Relaxed structures: CdHg2Te3

One point defect at a time was put into CdHg2Te3: Cd vacancy; Te vacancy (next to 1 Cd and 3 Hg); Cd-on-Te antisite (next to 4 Hg). The perfect cell has 24 atoms. Its lattice was held, and the atoms relaxed.

A neutral Cd vacancy in CdHg2Te3 (P3m1), 24-atom cell, relaxed in PBEsol (Quantum ESPRESSO):
{"group": "P3m1", "cell": {"a": 9.228, "c": 11.28}, "sites": [["Cd", "3d", 0.0148, 0.5074, 0.6771], ["Hg", "1b", "1/3", "2/3", 0.3365], ["Hg", "1c", "2/3", "1/3", 0], ["Hg", "3d", 0.1679, 0.3358, 0.9847], ["Hg", "3d", 0.3171, 0.1585, 0.3374], ["Te", "1a", 0, 0, 0.4454], ["Te", "1b", "1/3", "2/3", 0.0812], ["Te", "1c", "2/3", "1/3", 0.7478], ["Te", "3d", 0.1528, 0.3055, 0.7379], ["Te", "3d", 0.329, 0.1645, 0.0845], ["Te", "3d", 0.5013, 0.0027, 0.4191]]}

A neutral Te vacancy (next to 1 Cd and 3 Hg) in CdHg2Te3 (P3m1), 24-atom cell, relaxed in PBEsol (Quantum ESPRESSO):
23
Lattice="9.2279 0 0 -4.614 7.9916 0 0 0 11.2797" pbc="T T T"
Hg 6.85 4.031 0.062
Hg 4.487 0.067 0.174
Te 4.356 2.812 0.829
Te -2.569 6.8 0.829
Te 2.193 6.719 0.927
Te -0.188 2.766 1.249
Hg 4.919 2.968 3.561
Hg -2.423 6.234 3.561
Hg 1.795 6.949 3.783
Te 7.065 1.532 4.559
Te -0.107 5.094 4.559
Te 4.326 5.488 4.665
Hg 3.164 0.831 4.969
Cd 6.704 1.451 7.338
Cd -0.217 5.447 7.338
Cd 4.558 5.354 7.485
Cd 2.196 1.39 7.809
Te 9.029 0.075 8.354
Te 2.137 4.121 8.354
Te 4.532 0.041 8.483
Te 6.821 4.047 8.471
Hg 8.924 0.351 11.186
Hg 1.846 4.074 11.186

A neutral Cd-on-Te antisite (next to 4 Hg) in CdHg2Te3 (P3m1), 24-atom cell, relaxed in PBEsol (Quantum ESPRESSO):
{"group": "P3m1", "cell": {"a": 9.228, "c": 11.28}, "sites": [["Cd", "1a", 0, 0, 0.1041], ["Cd", "1c", "2/3", "1/3", 0.673], ["Cd", "3d", 0.1669, 0.3338, 0.6638], ["Hg", "1a", 0, 0, 0.3673], ["Hg", "1b", "1/3", "2/3", 0.0024], ["Hg", "3d", 0.3184, 0.1592, 0.0038], ["Hg", "3d", 0.5045, 0.009, 0.3241], ["Te", "1b", "1/3", "2/3", 0.7474], ["Te", "1c", "2/3", "1/3", 0.4196], ["Te", "3d", 0.1713, 0.3425, 0.412], ["Te", "3d", 0.3303, 0.1651, 0.7489], ["Te", "3d", 0.5013, 0.0027, 0.0761]]}
